Crystal record: Ta5NbC3N3 (Imm2)

The starting structure is that of TaN (P-62m), with 1/2 of the N replaced by C and 1/6 of the Ta replaced by Nb in one ordered arrangement.

PBEsol: plane-wave DFT (VASP), gave the structure
PET-OMat-S: machine-learned potential, relaxed for itself

Computing times, on virtual CPUs of a shared server
Method | k-points | One run
PBEsol (VASP) | 8×8×8 | 3.1 min on 4 CPUs
r2SCAN (VASP) | 8×8×8 | 5.3 min on 8 CPUs
PET-OMat-S | n/a | under 1 s on 1 CPU
One run is the wall time to compute the 12-atom cell from scratch, at fixed geometry with those k-points, plus any analysis of its bands, orbitals and charges, which differs between methods.

The density of states is a broadened average over interpolated bands, and can be 20% or more from the value at the Fermi level itself. The formation energy's elemental references include diamond-cubic C.

The crystal is orthorhombic, Imm2 (No. 44), with a = 5.849 Å, b = 9.058 Å, c = 5.255 Å. Its sites are C 4d (0, 0.197, 0.803), 2b (1/2, 0, 0.398); N 2a (0, 0, 0.391), 4d (0, 0.302, 0.302); Nb 2b (0, 1/2, 0.499); Ta 2a (0, 0, 0.003), 8e (0.249, 0.333, 0.000).

Property | Method and value
Formation energy (eV/atom) | PBEsol gives −0.808, PET-OMat-S gives −0.732
Volume per atom (Å³) | PBEsol gives 11.60, PET-OMat-S gives 11.88
Bulk modulus (GPa) | PET-OMat-S gives 286
Density of states within 0.4 eV of E_F (states/eV per atom) | PBEsol gives 0.32

It has no band gap in PBEsol.

At 0 K, PET-OMat-S finds no imaginary vibration at the zone centre.